V5RhPt4 (P4/mmm)

The starting structure is a calculated one from the Alexandria database (agm003639186).

Method
The geometry is from r2SCAN (our DFT code, 500 eV cutoff) under symmetry constraints. Single-point runs followed with the hybrid HSE06 (our DFT code). Values from PBEsol (our DFT code) and the machine-learned potential PET-OMat-S follow a separate relaxation.

Computing times, on virtual CPUs of a shared AMD EPYC server
Method | k-points | One run
r2SCAN (our DFT code) | 12×12×2 | 77 s on 1 CPU
r2SCAN (VASP) | 12×12×2 | not given
PBEsol (our DFT code) | 12×12×2 | 50 s on 1 CPU
HSE06 (our DFT code) | 11×11×2 | 1.9 min on 8 CPUs
HSE12s (our DFT code) | 11×11×2 | 94 s on 8 CPUs
PET-OMat-S | n/a | under 1 s on 1 CPU
PBEsol+DMFT (w2dynamics) | 14×14×2 | not given
One run is the wall time to compute the 10-atom cell from scratch, at fixed geometry with those k-points, plus any analysis of its bands, orbitals and charges, which differs between methods. DMFT's k-points and times are for primitive cells, which can have fewer atoms, and one run covers its bands and all the iterations of its loop.

HSE06 tends to make a metal's bands too wide and its moments too large, so a GGA is often nearer to measurement. The density of states is a broadened average over interpolated bands, and can be 20% or more from the value at the Fermi level itself.

Structure
The crystal is tetragonal, P4/mmm (No. 123), with a = 2.689 Å, c = 19.199 Å. Its sites are V 1a (0, 0, 0), 2g (0, 0, 0.2021), 2g (0, 0, 0.4046); Rh 1d (1/2, 1/2, 1/2); Pt 2h (1/2, 1/2, 0.1012), 2h (1/2, 1/2, 0.3028).

Properties
Formation energy (eV/atom): r2SCAN gives −0.574, PBEsol gives −0.543, PET-OMat-S gives −0.523
Volume per atom (Å³): r2SCAN gives 13.88, PBEsol gives 13.66, PET-OMat-S gives 14.15
Bulk modulus (GPa): PBEsol gives 268, PET-OMat-S gives 227
Density of states at E_F (states/eV per atom): r2SCAN gives 0.72, HSE06 gives 0.54, PBEsol gives 0.78
Shear modulus (GPa): PBEsol gives 148, PET-OMat-S gives 123
Debye temperature from elasticity (K): PBEsol gives 453, PET-OMat-S gives 415
Highest phonon at Γ (cm⁻¹): PBEsol gives 312, PET-OMat-S gives 284

It has no band gap in r2SCAN, and the states at the Fermi level are mainly V d. It has none in HSE06 or HSE12s either. Dynamical mean-field theory (PBEsol+DMFT in w2dynamics; U = 4.5 eV and J = 0.67 eV on Rh d; U = 4.9 eV and J = 0.64 eV on V d) describes the paramagnet at 600 K. Such results depend on U and J. The paramagnet is a Fermi liquid. It has a mass enhancement of 1.4 and no large unscreened d moment.

Stability
At 0 K, PBEsol finds no imaginary vibration at the zone centre.